Relaxed structures: SrBaRu2O6

Biaxial strain was applied to SrBaRu2O6 in the (001) plane. Positive strain is tensile. The atoms and the rest of the lattice relaxed, so that the only stress is the imposed one.

SrBaRu2O6 (Fm-3m), -1.5% biaxial strain in the (001) plane, spin-polarized, relaxed in PBE (Quantum ESPRESSO):
{"group": "I4/mmm", "cell": {"a": 5.58, "c": 8.101}, "sites": [["Ba", "2b", 0, 0, 0.5], ["O", "4c", 0, 0.5, 0], ["O", "8f", 0.25, 0.25, 0.25], ["Ru", "4d", 0, 0.5, 0.25], ["Sr", "2a", 0, 0, 0]]}

SrBaRu2O6 (Fm-3m), -3% biaxial strain in the (001) plane, spin-polarized, relaxed in PBE (Quantum ESPRESSO):
{"group": "I4/mmm", "cell": {"a": 5.495, "c": 8.257}, "sites": [["Ba", "2b", 0, 0, 0.5], ["O", "4c", 0, 0.5, 0], ["O", "8f", 0.25, 0.25, 0.25], ["Ru", "4d", 0, 0.5, 0.25], ["Sr", "2a", 0, 0, 0]]}

SrBaRu2O6 (Fm-3m), -4.5% biaxial strain in the (001) plane, spin-polarized, relaxed in PBE (Quantum ESPRESSO):
{"group": "I4/mmm", "cell": {"a": 5.41, "c": 8.47}, "sites": [["Ba", "2b", 0, 0, 0.5], ["O", "4c", 0, 0.5, 0], ["O", "8f", 0.25, 0.25, 0.25], ["Ru", "4d", 0, 0.5, 0.25], ["Sr", "2a", 0, 0, 0]]}

SrBaRu2O6 (Fm-3m), -4.5% biaxial strain in the (001) plane, other dimensions held, spin-polarized, relaxed in PBE (Quantum ESPRESSO):
{"group": "I4/mmm", "cell": {"a": 5.41, "c": 8.012}, "sites": [["Ba", "2b", 0, 0, 0.5], ["O", "4c", 0, 0.5, 0], ["O", "8f", 0.25, 0.25, 0.25], ["Ru", "4d", 0, 0.5, 0.25], ["Sr", "2a", 0, 0, 0]]}
